Relaxed structures: RuS2

In RuS2, one S atom in 16 was replaced by Se or Br. All runs used one cell of 24 atoms, in which the atoms and the lattice relaxed.

Se substituting for S in RuS2 (Pa-3), 1 in 16, relaxed in r2SCAN (VASP):
{"group": "R3", "cell": {"a": 8.008, "c": 19.526}, "sites": [["Ru", "3a", 0, 0, 0.0002], ["Ru", "3a", 0, 0, 0.5002], ["Ru", "9b", 0.0001, 0.5002, 0.5004], ["Ru", "9b", 0.0062, 0.5031, 0.9992], ["S", "3a", 0, 0, 0.1931], ["S", "3a", 0, 0, 0.3049], ["S", "3a", 0, 0, 0.8096], ["S", "9b", 0.0169, 0.7574, 0.5645], ["S", "9b", 0.019, 0.7592, 0.0647], ["S", "9b", 0.0913, 0.4083, 0.6022], ["S", "9b", 0.0927, 0.4085, 0.102], ["Se", "3a", 0, 0, 0.6931]]}

Se substituting for S in RuS2 (Pa-3), 1 in 16, relaxed in PBEsol (VASP):
{"group": "R3", "cell": {"a": 7.939, "c": 19.331}, "sites": [["Ru", "3a", 0, 0, 0.0002], ["Ru", "3a", 0, 0, 0.5004], ["Ru", "9b", 0.0001, 0.5001, 0.5003], ["Ru", "9b", 0.0067, 0.5034, 0.9992], ["S", "3a", 0, 0, 0.1921], ["S", "3a", 0, 0, 0.3055], ["S", "3a", 0, 0, 0.8106], ["S", "9b", 0.0149, 0.7564, 0.5642], ["S", "9b", 0.0168, 0.7581, 0.0644], ["S", "9b", 0.0903, 0.4094, 0.6025], ["S", "9b", 0.0917, 0.4095, 0.1024], ["Se", "3a", 0, 0, 0.6925]]}

Br substituting for S in RuS2 (Pa-3), 1 in 16, spin-polarized, relaxed in r2SCAN (VASP):
{"group": "R3", "cell": {"a": 8.01, "c": 19.669}, "sites": [["Br", "3a", 0, 0, 0.313], ["Ru", "3a", 0, 0, 0.5], ["Ru", "3a", 0, 0, 0.9993], ["Ru", "9b", 0.1672, 0.832, 0.8328], ["Ru", "9b", 0.1724, 0.3461, 0.3351], ["S", "3a", 0, 0, 0.1803], ["S", "3a", 0, 0, 0.6938], ["S", "3a", 0, 0, 0.8089], ["S", "9b", 0.0132, 0.2566, 0.064], ["S", "9b", 0.0161, 0.2567, 0.5646], ["S", "9b", 0.0887, 0.6814, 0.1029], ["S", "9b", 0.0921, 0.6847, 0.602]]}

Br substituting for S in RuS2 (Pa-3), 1 in 16, spin-polarized, relaxed in PBEsol (VASP):
{"group": "R3", "cell": {"a": 7.94, "c": 19.437}, "sites": [["Br", "3a", 0, 0, 0.1877], ["Ru", "3a", 0, 0, 0.0002], ["Ru", "3a", 0, 0, 0.5005], ["Ru", "9b", 0.0018, 0.501, 0.0001], ["Ru", "9b", 0.0116, 0.5053, 0.4985], ["S", "3a", 0, 0, 0.3193], ["S", "3a", 0, 0, 0.69], ["S", "3a", 0, 0, 0.807], ["S", "9b", 0.0121, 0.7544, 0.0635], ["S", "9b", 0.0152, 0.7575, 0.5642], ["S", "9b", 0.0891, 0.4115, 0.1029], ["S", "9b", 0.0916, 0.4114, 0.6025]]}
